Relaxed structures: Sc4As2SbSe

Biaxial strain was applied to Sc4As2SbSe in the (001) plane. Positive strain is tensile. Indices refer to the conventional cell of the ordered crystal (P2/m). On the hexagonal axes of the simpler crystal in which Sb and Se aren't told apart, (001) is of the type {0001}. The atoms and the rest of the lattice relaxed, so that the only stress is the imposed one.

Sc4As2SbSe (P2/m), +1.2% biaxial strain in the (001) plane, relaxed in r2SCAN (VASP):
{"group": "P2/m", "cell": {"a": 6.812, "b": 3.984, "c": 6.922, "beta": 109.63}, "sites": [["As", "1a", 0, 0, 0], ["As", "1f", 0, 0.5, 0.5], ["Sb", "1e", 0.5, 0.5, 0], ["Sc", "2m", 0.2327, 0, 0.7399], ["Sc", "2n", 0.2337, 0.5, 0.2473], ["Se", "1g", 0.5, 0, 0.5]]}

Sc4As2SbSe (P2/m), +1.2% biaxial strain in the (001) plane, relaxed in PBEsol (GPAW):
{"group": "P2/m", "cell": {"a": 6.71, "b": 3.931, "c": 6.828, "beta": 109.64}, "sites": [["As", "1a", 0, 0, 0], ["As", "1f", 0, 0.5, 0.5], ["Sb", "1e", 0.5, 0.5, 0], ["Sc", "2m", 0.2332, 0, 0.7389], ["Sc", "2n", 0.235, 0.5, 0.249], ["Se", "1g", 0.5, 0, 0.5]]}

Sc4As2SbSe (P2/m), +2.4% biaxial strain in the (001) plane, relaxed in r2SCAN (VASP):
{"group": "P2/m", "cell": {"a": 6.767, "b": 4.031, "c": 7.004, "beta": 110.02}, "sites": [["As", "1a", 0, 0, 0], ["As", "1f", 0, 0.5, 0.5], ["Sb", "1e", 0.5, 0.5, 0], ["Sc", "2m", 0.2331, 0, 0.74], ["Sc", "2n", 0.2334, 0.5, 0.247], ["Se", "1g", 0.5, 0, 0.5]]}

Sc4As2SbSe (P2/m), +2.4% biaxial strain in the (001) plane, relaxed in PBEsol (GPAW):
{"group": "P2/m", "cell": {"a": 6.658, "b": 3.977, "c": 6.909, "beta": 110.05}, "sites": [["As", "1a", 0, 0, 0], ["As", "1f", 0, 0.5, 0.5], ["Sb", "1e", 0.5, 0.5, 0], ["Sc", "2m", 0.2336, 0, 0.7389], ["Sc", "2n", 0.2347, 0.5, 0.2487], ["Se", "1g", 0.5, 0, 0.5]]}

Sc4As2SbSe (P2/m), +3.6% biaxial strain in the (001) plane, relaxed in r2SCAN (VASP):
{"group": "P2/m", "cell": {"a": 6.722, "b": 4.078, "c": 7.086, "beta": 110.42}, "sites": [["As", "1a", 0, 0, 0], ["As", "1f", 0, 0.5, 0.5], ["Sb", "1e", 0.5, 0.5, 0], ["Sc", "2m", 0.2335, 0, 0.7401], ["Sc", "2n", 0.233, 0.5, 0.2469], ["Se", "1g", 0.5, 0, 0.5]]}

Sc4As2SbSe (P2/m), +3.6% biaxial strain in the (001) plane, relaxed in PBEsol (GPAW):
{"group": "P2/m", "cell": {"a": 6.606, "b": 4.024, "c": 6.99, "beta": 110.47}, "sites": [["As", "1a", 0, 0, 0], ["As", "1f", 0, 0.5, 0.5], ["Sb", "1e", 0.5, 0.5, 0], ["Sc", "2m", 0.2341, 0, 0.7389], ["Sc", "2n", 0.2341, 0.5, 0.2484], ["Se", "1g", 0.5, 0, 0.5]]}

Sc4As2SbSe (P2/m), +3.6% biaxial strain in the (001) plane, other dimensions held, relaxed in r2SCAN (VASP):
{"group": "P2/m", "cell": {"a": 6.885, "b": 4.078, "c": 7.086, "beta": 109.88}, "sites": [["As", "1a", 0, 0, 0], ["As", "1f", 0, 0.5, 0.5], ["Sb", "1e", 0.5, 0.5, 0], ["Sc", "2m", 0.2326, 0, 0.7405], ["Sc", "2n", 0.2324, 0.5, 0.246], ["Se", "1g", 0.5, 0, 0.5]]}

Sc4As2SbSe (P2/m), +3.6% biaxial strain in the (001) plane, other dimensions held, relaxed in PBEsol (GPAW):
{"group": "P2/m", "cell": {"a": 6.79, "b": 4.024, "c": 6.99, "beta": 109.89}, "sites": [["As", "1a", 0, 0, 0], ["As", "1f", 0, 0.5, 0.5], ["Sb", "1e", 0.5, 0.5, 0], ["Sc", "2m", 0.233, 0, 0.7394], ["Sc", "2n", 0.2335, 0.5, 0.2475], ["Se", "1g", 0.5, 0, 0.5]]}
